Crystal record: Al4Se5S (P1)

This crystal was built from Al2Se3 (Cc) by replacing 16.7% of the Se by S in an ordered pattern.

We optimised the atoms and lattice with plane-wave HSE06 in our DFT code. For comparison we relaxed it with r2SCAN (our DFT code) and the machine-learned potential PET-OMAD-S+D3(BJ).

Computing times, on virtual CPUs of a shared AMD EPYC server
Method | k-points | One run
HSE06 (our DFT code) | 3×3×2 | 73 s on 1 CPU
r2SCAN (our DFT code) | 5×5×4 | 2.1 min on 1 CPU
r2SCAN+rVV10 (our DFT code) | 5×5×4 | 82 s on 1 CPU
PBE0 (our DFT code) | 3×3×2 | 90 s on 1 CPU
PET-OMAD-S+D3(BJ) | n/a | under 1 s on 1 CPU
One run is the wall time to compute the 10-atom cell from scratch, at fixed geometry with those k-points, plus any analysis of its bands, orbitals and charges, which differs between methods. Semilocal runs correct the energies, forces and stresses of HSE06 (our DFT code) and PBE0 (our DFT code) for a coarse k-mesh, and a single run's time leaves them out.

The formation energy's elemental references include the S8 molecule. The HSE06 k-mesh is coarse, which can put its gap about 0.05 eV off.

The crystal is triclinic (P1). Its primitive cell in POSCAR format:
Al4Se5S
1.0
6.8173 0.015 0.0344
3.4493 5.8218 0.012
-3.2893 -1.894 6.2333
Al S Se
4 1 5
Direct
0.9352 0.0807 0.0116
0.0723 0.9425 0.5114
0.7603 0.5706 0.4897
0.5723 0.7532 0.996
0.645 0.4546 0.12
0.4516 0.6154 0.6067
0.1206 0.3004 0.6361
0.296 0.1173 0.1334
0.9559 0.7826 0.1224
0.7738 0.9659 0.6226

At 0 K, HSE06 finds no imaginary vibration at the zone centre. Its HSE06 energy of mixing from Al2Se3 and Al2S3 in the Cc structure is +6 meV/atom.

Band gap (eV): HSE06 gives 2.93, r2SCAN gives 2.55
Formation energy (eV/atom): HSE06 gives −1.019, r2SCAN gives −1.046, PET-OMAD-S+D3(BJ) gives −0.808
Volume per atom (Å³): HSE06 gives 24.77, r2SCAN gives 24.67, PET-OMAD-S+D3(BJ) gives 22.64
Bulk modulus (GPa): PET-OMAD-S+D3(BJ) gives 40
Harmonic-mean electron mass (m_e): r2SCAN gives 0.256
Harmonic-mean hole mass (m_e): r2SCAN gives 1.21

In HSE06 the gap is nearly direct. Local-orbital LDA in the program PySCF disagrees on the band gap, giving 1.77 eV.